Relaxed structures: CoNiTe4

Films of CoNiTe4 with (10-10) faces were cut to different thicknesses. Each has the bulk's composition, and bare surfaces. The in-plane lattice was held at the bulk's, and all atoms relaxed.

The (10-10) surface of CoNiTe4 (P-3m1), 6.6 Å film, relaxed in PBE (GPAW):
12
Lattice="3.849 0 0 0 10.7812 0 0 0 18.5328" pbc="T T F"
Te 0 0.693 6.33
Te 0 6.709 7.073
Ni 1.924 10.611 7.676
Te 0 3.836 8.198
Co 1.924 5.517 8.307
Te 0 9.365 8.681
Te 1.924 1.416 9.852
Co 0 5.265 10.226
Te 1.924 6.945 10.335
Ni 0 0.17 10.857
Te 1.924 4.072 11.46
Te 1.924 10.088 12.203

The (10-10) surface of CoNiTe4 (P-3m1), 10.0 Å film, relaxed in PBE (GPAW):
18
Lattice="3.849 0 0 0 10.7812 0 0 0 21.8525" pbc="T T F"
Te 0 1.369 6.601
Te 0 6.896 6.774
Ni 1.924 0.17 7.661
Co 1.924 5.664 7.784
Te 0 9.511 8.429
Te 0 4.173 8.552
Te 1.924 1.312 9.935
Te 1.924 6.758 9.991
Ni 0 0 10.926
Co 0 5.391 10.926
Te 1.924 4.024 11.862
Te 1.924 9.469 11.917
Te 0 6.608 13.301
Te 0 1.271 13.423
Co 1.924 5.117 14.068
Ni 1.924 10.611 14.192
Te 0 3.885 15.078
Te 0 9.412 15.251

The (10-10) surface of CoNiTe4 (P-3m1), 13.3 Å film, relaxed in PBE (GPAW):
24
Lattice="3.849 0 0 0 10.7812 0 0 0 25.1722" pbc="T T F"
Te 0 1.179 6.548
Te 0 6.743 6.767
Ni 1.924 0.082 7.691
Co 1.924 5.56 7.854
Te 0 9.443 8.515
Te 0 4.112 8.652
Te 1.924 1.353 9.88
Te 1.924 6.777 9.969
Ni 0 0.054 10.93
Co 0 5.449 10.935
Te 1.924 9.495 11.942
Te 1.924 4.11 11.98
Te 0 1.287 13.231
Te 0 6.672 13.192
Co 1.924 5.332 14.237
Ni 1.924 10.727 14.242
Te 0 4.004 15.203
Te 0 9.428 15.292
Te 1.924 6.669 16.521
Te 1.924 1.338 16.657
Co 0 5.221 17.318
Ni 0 10.699 17.481
Te 1.924 4.038 18.405
Te 1.924 9.602 18.625
